Relaxed structures: ScNi6P4

One point defect at a time was put into ScNi6P4: P vacancy (9-fold site); P vacancy (6-fold site); Ni vacancy (11-fold site). The perfect cell has 33 atoms. Its lattice was held, and the atoms relaxed.

A neutral P vacancy (9-fold site) in ScNi6P4 (P-6m2), 33-atom cell, relaxed in r2SCAN:
{"group": "R32", "cell": {"a": 11.348, "c": 10.476}, "sites": [["Ni", "9d", 0, 0.7892, 0], ["Ni", "9e", 0, 0.1341, 0.5], ["Ni", "18f", 0.0027, 0.1342, 0.8342], ["Ni", "18f", 0.0051, 0.8025, 0.3333], ["P", "6c", 0, 0, 0.3302], ["P", "9e", 0, 0.52, 0.5], ["P", "18f", 0.0034, 0.5179, 0.8315], ["Sc", "9d", 0, 0.3313, 0]]}

A neutral P vacancy (9-fold site) in ScNi6P4 (P-6m2), 33-atom cell, relaxed in PBEsol:
{"group": "R32", "cell": {"a": 11.27, "c": 10.457}, "sites": [["Ni", "9d", 0, 0.7912, 0], ["Ni", "9e", 0, 0.1332, 0.5], ["Ni", "18f", 0.0022, 0.1333, 0.8355], ["Ni", "18f", 0.0043, 0.8018, 0.333], ["P", "6c", 0, 0, 0.3299], ["P", "9e", 0, 0.5208, 0.5], ["P", "18f", 0.003, 0.5192, 0.8311], ["Sc", "9d", 0, 0.3323, 0]]}

A neutral P vacancy (6-fold site) in ScNi6P4 (P-6m2), 33-atom cell, relaxed in r2SCAN:
32
Lattice="-3.276 -5.6741 -3.492 -3.276 5.6741 -3.492 6.5519 0 -3.492" pbc="T T T"
Ni -3.343 0.376 -7.062
Ni 1.292 -3.038 -6.979
Ni 2.027 2.633 -6.977
P 0.011 3.744 -6.983
Sc -0.032 0.062 -6.944
Ni 3.203 0.383 -6.9
P -1.493 -4.66 -5.265
Ni 3.325 -3.413 -5.261
P -0.034 -2.029 -5.258
Ni -2.013 -1.186 -5.256
P 4.736 1.02 -5.281
Ni -1.324 4.499 -5.287
P 1.485 -4.612 -5.195
Ni -3.295 -3.423 -5.241
Ni 4.618 -1.173 -5.215
Ni -4.558 -1.103 -5.189
Ni 1.983 -1.145 -5.238
P 1.74 1.044 -5.218
P -4.619 1.058 -5.233
Ni 0.02 2.336 -5.22
P -3.225 3.471 -5.243
P 3.289 3.623 -5.211
Ni 1.317 4.565 -5.235
Ni 1.27 -2.966 -3.576
Ni -1.267 -3.072 -3.499
P -3.238 -1.881 -3.493
Sc -0.069 -0.003 -3.532
Ni 3.277 0.4 -3.498
Ni 2.008 2.624 -3.492
P -0.013 3.79 -3.492
Sc -3.257 5.663 -3.492
Ni -1.997 2.707 -3.414

A neutral P vacancy (6-fold site) in ScNi6P4 (P-6m2), 33-atom cell, relaxed in PBEsol:
32
Lattice="-3.2534 -5.6351 -3.4856 -3.2534 5.6351 -3.4856 6.5068 0 -3.4856" pbc="T T T"
Ni 1.286 -3.017 -6.966
Ni -3.312 0.382 -7.039
Ni 2.002 2.616 -6.953
P 0.007 3.717 -6.969
Sc -0.021 0.053 -6.939
Ni 3.188 0.386 -6.898
P -1.466 -4.616 -5.253
Ni 3.302 -3.387 -5.25
P 4.692 1.024 -5.267
Ni -1.31 4.47 -5.269
P 1.46 -4.575 -5.19
Ni -3.269 -3.389 -5.232
P -0.033 -2.028 -5.248
Ni 4.585 -1.166 -5.207
Ni -4.526 -1.101 -5.188
Ni -1.998 -1.147 -5.248
Ni 1.976 -1.141 -5.228
P 1.74 1.042 -5.209
P -4.573 1.061 -5.225
Ni -0.006 2.304 -5.209
P -3.206 3.429 -5.232
P 3.264 3.578 -5.204
Ni 1.3 4.525 -5.224
Ni 1.26 -2.954 -3.559
Ni -1.265 -3.041 -3.504
P -3.215 -1.865 -3.488
Sc -0.057 -0.008 -3.518
Ni 3.256 0.395 -3.491
Ni 1.984 2.611 -3.486
P -0.013 3.764 -3.486
Sc -3.236 5.625 -3.486
Ni -1.986 2.677 -3.418

A neutral Ni vacancy (11-fold site) in ScNi6P4 (P-6m2), 33-atom cell, relaxed in r2SCAN:
32
Lattice="-3.276 -5.6741 -3.492 -3.276 5.6741 -3.492 6.5519 0 -3.492" pbc="T T T"
Ni 1.302 -3.064 -6.997
P -3.277 -1.88 -6.98
Sc -6.529 0.025 -6.967
Sc 0.001 -0.001 -6.984
Ni -3.353 0.5 -6.974
Ni 2.014 2.622 -7.025
Ni -1.264 -3.055 -6.943
P 0.011 -2.076 -5.255
Ni -1.98 -1.135 -5.259
Ni 1.985 -1.127 -5.283
P -1.853 1.071 -5.256
P -1.465 -4.655 -5.25
P 1.422 -4.605 -5.22
Ni -3.259 -3.403 -5.24
Ni 3.268 -3.392 -5.217
Ni -4.583 -1.156 -5.193
Ni 4.594 -1.15 -5.236
P -4.749 1.028 -5.221
P 1.814 1.049 -5.243
P 4.757 1.036 -5.238
Ni -0.002 2.274 -5.25
P -3.253 3.596 -5.226
P 3.274 3.579 -5.233
Ni -1.281 4.522 -5.238
Ni 1.305 4.539 -5.226
Ni 1.167 -3.021 -3.502
P -3.2 -1.935 -3.492
P 3.265 -1.896 -3.496
Sc -0.01 -0.033 -3.509
Ni -3.248 0.405 -3.479
Ni 3.281 0.395 -3.518
Ni -1.978 2.635 -3.466

A neutral Ni vacancy (11-fold site) in ScNi6P4 (P-6m2), 33-atom cell, relaxed in PBEsol:
32
Lattice="-3.2534 -5.6351 -3.4856 -3.2534 5.6351 -3.4856 6.5068 0 -3.4856" pbc="T T T"
Ni 1.296 -3.038 -6.982
P -3.255 -1.863 -6.968
Sc -6.486 0.013 -6.957
Sc 0.002 -0.001 -6.971
Ni -3.321 0.478 -6.96
Ni 1.995 2.609 -7.005
Ni -1.262 -3.032 -6.938
Ni 1.97 -1.126 -5.274
P -1.441 -4.603 -5.227
P 1.401 -4.57 -5.214
Ni -3.239 -3.373 -5.232
Ni 3.243 -3.368 -5.209
P 0.002 -2.082 -5.236
Ni -4.546 -1.142 -5.183
Ni -1.968 -1.125 -5.248
Ni 4.555 -1.143 -5.224
P -4.703 1.039 -5.221
P 1.815 1.048 -5.236
P 4.709 1.038 -5.228
P -1.849 1.072 -5.243
Ni -0.003 2.262 -5.236
P -3.241 3.549 -5.23
P 3.253 3.539 -5.221
Ni -1.277 4.494 -5.228
Ni 1.293 4.506 -5.22
Ni 1.179 -2.998 -3.497
P -3.164 -1.93 -3.486
P 3.239 -1.884 -3.489
Sc -0.001 -0.024 -3.5
Ni -3.228 0.397 -3.475
Ni 3.255 0.389 -3.509
Ni -1.963 2.621 -3.463
